Relaxed structures: In5Ga2As7

In In5Ga2As7, one As atom in 14 (site 7 of 7) was replaced by Ge or Te. All runs used one cell of 28 atoms, in which the atoms and the lattice relaxed.

In5Ga2As7 (P1), relaxed in N12 (VASP):
28
Lattice="6.9893 2.1037 -0.0035 0.0012 8.411 0.0002 -1.2765 4.2056 12.5924" pbc="T T T"
As 0.126 4.206 0.021
As 0.126 8.411 0.022
In 6.391 4.206 1.399
In 6.392 8.412 1.399
As 3.768 4.205 1.66
As 3.769 8.41 1.661
In 3.148 2.101 3.095
In 3.148 6.307 3.095
As 0.593 2.105 3.751
As 0.594 6.311 3.751
Ga 0.009 4.208 4.972
Ga 0.009 8.413 4.972
As 4.568 6.308 5.309
As 4.569 10.514 5.309
In 3.827 4.205 6.678
In 3.828 8.411 6.678
As 1.235 4.206 7.103
As 1.236 8.412 7.103
In 0.623 6.308 8.55
In 0.623 10.514 8.55
As 5.035 8.412 8.995
As 5.036 12.617 8.995
In 4.411 6.308 10.407
In 4.411 10.514 10.407
As 1.828 6.309 10.903
As 1.829 10.515 10.903
Ga 1.254 8.412 12.133
Ga 1.255 12.617 12.133

In5Ga2As7 (P1), relaxed in r2SCAN+D3(BJ)-ATM (our DFT code):
28
Lattice="6.9847 2.1046 -0.0042 0.0007 8.4163 0.0002 -1.2772 4.2083 12.588" pbc="T T T"
As 0.13 4.208 0.026
As 0.13 8.416 0.026
In 6.388 4.208 1.401
In 6.389 8.417 1.402
As 3.763 4.209 1.653
As 3.763 8.417 1.653
In 3.145 2.104 3.089
In 3.145 6.312 3.089
As 0.592 2.105 3.758
As 0.592 6.313 3.759
Ga 0.011 4.208 4.971
Ga 0.011 8.416 4.971
As 4.57 6.313 5.302
As 4.571 10.521 5.302
In 3.826 4.208 6.669
In 3.826 8.417 6.669
As 1.233 4.208 7.099
As 1.233 8.416 7.099
In 0.622 6.312 8.546
In 0.622 10.52 8.546
As 5.027 8.417 8.993
As 5.027 12.625 8.993
In 4.406 6.313 10.406
In 4.406 10.521 10.406
As 1.821 6.313 10.903
As 1.821 10.521 10.903
Ga 1.25 8.417 12.125
Ga 1.251 12.625 12.125

In5Ga2As7 (P1), relaxed in HSE06 (our DFT code):
28
Lattice="7.018 2.1132 -0.0064 0.0001 8.4524 -0.001 -1.287 4.2247 12.6523" pbc="T T T"
As 0.123 4.226 0.023
As 0.123 8.452 0.023
In 6.416 4.226 1.401
In 6.416 8.453 1.401
As 3.781 4.225 1.669
As 3.781 8.451 1.668
In 3.161 2.112 3.108
In 3.161 6.338 3.107
As 0.595 2.113 3.767
As 0.595 6.34 3.767
Ga 0.008 4.227 4.994
Ga 0.008 8.453 4.994
As 4.583 6.338 5.334
As 4.583 10.564 5.333
In 3.842 4.225 6.707
In 3.842 8.451 6.707
As 1.238 4.225 7.138
As 1.238 8.451 7.138
In 0.622 6.338 8.588
In 0.622 10.565 8.587
As 5.051 8.451 9.036
As 5.051 12.677 9.036
In 4.426 6.338 10.452
In 4.426 10.564 10.452
As 1.831 6.338 10.952
As 1.831 10.564 10.951
Ga 1.254 8.451 12.188
Ga 1.254 12.677 12.188

Ge substituting for As (site 7 of 7) in In5Ga2As7 (P1), 1 in 14, relaxed in r2SCAN (our DFT code):
28
Lattice="6.9969 2.0974 -0.0105 -0.0133 8.4337 0 -1.2983 4.2189 12.692" pbc="T T T"
As 0.119 4.238 0.026
As 0.119 8.431 0.009
In 6.382 4.208 1.382
In 6.371 8.436 1.412
As 3.751 4.232 1.669
As 3.737 8.415 1.68
In 3.144 2.111 3.107
In 3.14 6.318 3.148
As 0.577 2.112 3.759
As 0.571 6.325 3.785
Ga -0.004 4.208 5.004
Ga -0.01 8.444 4.998
As 4.553 10.535 5.337
As 4.564 6.314 5.366
In 3.819 4.198 6.74
In 3.816 8.433 6.737
As 1.21 4.214 7.141
As 1.203 8.425 7.135
In 0.665 6.322 8.647
In 0.62 10.534 8.618
As 5.032 8.416 9.058
As 5.024 12.636 9.063
In 4.374 6.311 10.485
In 4.39 10.523 10.487
Ge 1.787 6.33 10.999
As 1.792 10.54 11.004
Ga 1.241 8.407 12.208
Ga 1.261 12.678 12.203

Ge substituting for As (site 7 of 7) in In5Ga2As7 (P1), 1 in 14, relaxed in PBEsol (our DFT code):
28
Lattice="6.9711 2.0898 -0.0094 -0.015 8.4089 -0.0006 -1.2923 4.2059 12.6441" pbc="T T T"
As 0.117 4.228 0.027
As 0.116 8.405 0.007
In 6.358 4.193 1.376
In 6.344 8.412 1.41
As 3.738 4.221 1.662
As 3.72 8.388 1.675
In 3.133 2.105 3.093
In 3.128 6.298 3.139
As 0.575 2.106 3.742
As 0.568 6.306 3.771
Ga -0.003 4.194 4.983
Ga -0.009 8.42 4.976
As 4.531 10.502 5.315
As 4.544 6.294 5.35
In 3.804 4.182 6.717
In 3.8 8.408 6.713
As 1.205 4.201 7.118
As 1.198 8.398 7.11
In 0.664 6.302 8.613
In 0.62 10.501 8.586
As 5.018 8.389 9.025
As 5.006 12.597 9.031
In 4.358 6.291 10.446
In 4.374 10.489 10.448
Ge 1.781 6.312 10.958
As 1.786 10.508 10.961
Ga 1.237 8.384 12.158
Ga 1.257 12.638 12.154

Ge substituting for As (site 7 of 7) in In5Ga2As7 (P1), 1 in 14, relaxed in N12 (VASP):
28
Lattice="6.9657 2.0879 -0.0117 -0.0176 8.4102 0.0006 -1.2975 4.2086 12.6411" pbc="T T T"
As 0.109 4.228 0.027
As 0.104 8.409 0.008
In 6.348 4.195 1.374
In 6.336 8.41 1.403
As 3.732 4.221 1.672
As 3.715 8.39 1.683
In 3.128 2.104 3.098
In 3.124 6.299 3.142
As 0.572 2.108 3.738
As 0.564 6.309 3.765
Ga -0.009 4.198 4.98
Ga -0.016 8.423 4.973
As 4.522 10.503 5.319
As 4.535 6.295 5.352
In 3.8 4.183 6.712
In 3.797 8.408 6.711
As 1.204 4.199 7.113
As 1.196 8.402 7.106
In 0.662 6.303 8.598
In 0.613 10.502 8.579
As 5.009 8.389 9.023
As 4.999 12.591 9.023
In 4.363 6.284 10.428
In 4.365 10.489 10.441
Ge 1.77 6.317 10.957
As 1.78 10.513 10.955
Ga 1.225 8.398 12.168
Ga 1.245 12.634 12.164

Ge substituting for As (site 7 of 7) in In5Ga2As7 (P1), 1 in 14, relaxed in r2SCAN+D3(BJ)-ATM (our DFT code):
28
Lattice="6.9691 2.0888 -0.0104 -0.0134 8.3996 0.0001 -1.2932 4.202 12.6446" pbc="T T T"
As 0.12 4.222 0.027
As 0.12 8.396 0.009
In 6.356 4.19 1.378
In 6.345 8.403 1.409
As 3.736 4.216 1.661
As 3.721 8.381 1.672
In 3.132 2.103 3.094
In 3.127 6.292 3.137
As 0.575 2.103 3.746
As 0.568 6.299 3.772
Ga -0.004 4.19 4.984
Ga -0.009 8.41 4.978
As 4.546 6.289 5.346
As 4.535 10.492 5.315
In 3.803 4.181 6.715
In 3.8 8.4 6.712
As 1.204 4.197 7.114
As 1.197 8.391 7.108
In 0.663 6.296 8.615
In 0.619 10.491 8.587
As 5.013 8.382 9.024
As 5.003 12.584 9.029
In 4.355 6.286 10.448
In 4.372 10.48 10.45
Ge 1.779 6.305 10.959
As 1.785 10.498 10.963
Ga 1.236 8.374 12.16
Ga 1.257 12.626 12.156

Ge substituting for As (site 7 of 7) in In5Ga2As7 (P1), 1 in 14, relaxed in HSE06 (our DFT code):
28
Lattice="7.0156 2.106 -0.0074 -0.0054 8.4418 0.0116 -1.2971 4.2392 12.6994" pbc="T T T"
As 0.117 4.246 0.031
As 0.124 8.44 0.022
In 6.397 4.218 1.384
In 6.387 8.451 1.421
As 3.767 4.245 1.683
As 3.757 8.436 1.697
In 3.155 2.121 3.116
In 3.154 6.331 3.159
As 0.583 2.119 3.755
As 0.581 6.337 3.786
Ga -0.001 4.215 5.008
Ga -0.002 8.455 5.009
As 4.578 6.336 5.38
As 4.571 10.56 5.359
In 3.833 4.216 6.751
In 3.833 8.453 6.753
As 1.224 4.23 7.151
As 1.221 8.447 7.153
In 0.632 10.555 8.632
In 0.662 6.337 8.65
As 5.057 8.444 9.071
As 5.056 12.668 9.081
In 4.387 6.334 10.493
In 4.411 10.551 10.498
Ge 1.806 6.353 11.003
As 1.813 10.566 11.014
Ga 1.246 8.429 12.223
Ga 1.266 12.697 12.223

Te substituting for As (site 7 of 7) in In5Ga2As7 (P1), 1 in 14, relaxed in r2SCAN (our DFT code):
28
Lattice="7.0643 2.159 -0.0072 0.0176 8.5778 -0.0396 -1.2699 4.2272 12.7186" pbc="T T T"
As 0.121 4.296 0.035
As 0.133 8.555 0.039
In 6.473 4.315 1.415
In 6.452 8.578 1.422
As 3.824 4.293 1.713
As 3.814 8.555 1.713
In 3.164 2.15 3.136
In 3.187 6.423 3.155
As 0.593 2.121 3.785
As 0.606 6.406 3.785
Ga 0.019 8.567 4.944
Ga 0.02 4.26 4.977
As 4.639 10.705 5.322
As 4.643 6.411 5.369
In 3.886 4.275 6.712
In 3.891 8.567 6.682
As 1.262 4.22 7.13
As 1.272 8.586 7.09
In 0.561 6.419 8.381
In 0.652 10.688 8.58
As 5.087 8.579 9.048
As 5.121 12.795 9.022
In 4.707 6.394 10.448
In 4.511 10.707 10.512
Te 1.866 6.369 10.988
As 1.886 10.66 10.966
Ga 1.269 8.693 12.348
Ga 1.28 12.637 12.338

Te substituting for As (site 7 of 7) in In5Ga2As7 (P1), 1 in 14, relaxed in PBEsol (our DFT code):
28
Lattice="7.0403 2.1524 -0.0055 0.0185 8.5482 -0.0396 -1.2621 4.2122 12.669" pbc="T T T"
As 0.119 4.28 0.036
As 0.129 8.527 0.04
In 6.453 4.302 1.414
In 6.435 8.55 1.418
As 3.816 4.277 1.709
As 3.807 8.528 1.708
In 3.154 2.143 3.123
In 3.178 6.403 3.138
As 0.594 2.113 3.773
As 0.608 6.384 3.771
Ga 0.022 8.536 4.926
Ga 0.023 4.246 4.959
As 4.627 6.39 5.346
As 4.623 10.668 5.301
In 3.873 4.261 6.684
In 3.88 8.537 6.657
As 1.261 4.204 7.107
As 1.273 8.556 7.066
In 0.563 6.396 8.355
In 0.651 10.651 8.547
As 5.07 8.55 9.015
As 5.105 12.749 8.985
In 4.688 6.371 10.409
In 4.499 10.671 10.472
Te 1.86 6.347 10.947
As 1.884 10.623 10.917
Ga 1.27 8.661 12.297
Ga 1.28 12.596 12.286

Te substituting for As (site 7 of 7) in In5Ga2As7 (P1), 1 in 14, relaxed in N12 (VASP):
28
Lattice="7.0328 2.1485 -0.007 0.0173 8.5367 -0.0376 -1.2649 4.2097 12.6675" pbc="T T T"
As 0.115 4.273 0.033
As 0.129 8.514 0.037
In 6.445 4.292 1.406
In 6.425 8.536 1.41
As 3.81 4.272 1.715
As 3.801 8.516 1.714
In 3.15 2.14 3.127
In 3.173 6.394 3.143
As 0.589 2.114 3.765
As 0.602 6.379 3.763
Ga 0.014 8.528 4.927
Ga 0.014 4.245 4.957
As 4.611 10.655 5.307
As 4.613 6.383 5.351
In 3.867 4.256 6.688
In 3.871 8.527 6.661
As 1.256 4.201 7.103
As 1.266 8.546 7.066
In 0.562 6.389 8.352
In 0.649 10.639 8.547
As 5.068 8.538 9.011
As 5.101 12.735 8.985
In 4.684 6.364 10.402
In 4.493 10.656 10.464
Te 1.86 6.341 10.946
As 1.882 10.611 10.919
Ga 1.265 8.651 12.302
Ga 1.277 12.58 12.292

Te substituting for As (site 7 of 7) in In5Ga2As7 (P1), 1 in 14, relaxed in r2SCAN+D3(BJ)-ATM (our DFT code):
28
Lattice="7.0368 2.1508 -0.0063 0.0178 8.5444 -0.0401 -1.2629 4.2098 12.6641" pbc="T T T"
As 0.122 4.279 0.037
As 0.132 8.522 0.04
In 6.448 4.299 1.412
In 6.427 8.545 1.419
As 3.81 4.275 1.704
As 3.799 8.522 1.705
In 3.152 2.142 3.121
In 3.175 6.398 3.141
As 0.592 2.112 3.771
As 0.605 6.38 3.771
Ga 0.021 8.533 4.922
Ga 0.023 4.242 4.956
As 4.627 6.386 5.346
As 4.624 10.664 5.297
In 3.872 4.258 6.682
In 3.877 8.534 6.653
As 1.259 4.203 7.101
As 1.269 8.553 7.059
In 0.56 6.395 8.345
In 0.651 10.646 8.543
As 5.067 8.546 9.011
As 5.101 12.744 8.983
In 4.688 6.369 10.406
In 4.494 10.666 10.47
Te 1.858 6.342 10.941
As 1.88 10.617 10.916
Ga 1.267 8.657 12.291
Ga 1.277 12.586 12.282

Te substituting for As (site 7 of 7) in In5Ga2As7 (P1), 1 in 14, relaxed in HSE06 (our DFT code):
28
Lattice="7.0695 2.1512 -0.0095 0.0053 8.5871 -0.0145 -1.293 4.271 12.7409" pbc="T T T"
As 0.111 4.306 0.05
As 0.113 8.569 0.062
In 6.468 4.31 1.418
In 6.438 8.579 1.434
As 3.819 4.303 1.729
As 3.8 8.57 1.737
In 3.162 2.153 3.142
In 3.175 6.432 3.171
As 0.587 2.14 3.787
As 0.591 6.429 3.796
Ga 0.009 4.279 4.992
Ga 0.002 8.587 4.972
As 4.628 6.43 5.388
As 4.621 10.728 5.356
In 3.875 4.286 6.725
In 3.876 8.583 6.71
As 1.257 8.613 7.127
As 1.251 4.244 7.151
In 0.545 6.439 8.408
In 0.627 10.715 8.616
As 5.076 8.61 9.075
As 5.1 12.831 9.06
In 4.692 6.419 10.462
In 4.493 10.736 10.541
Te 1.853 6.417 11.016
As 1.867 10.711 11
Ga 1.244 8.738 12.379
Ga 1.243 12.688 12.377
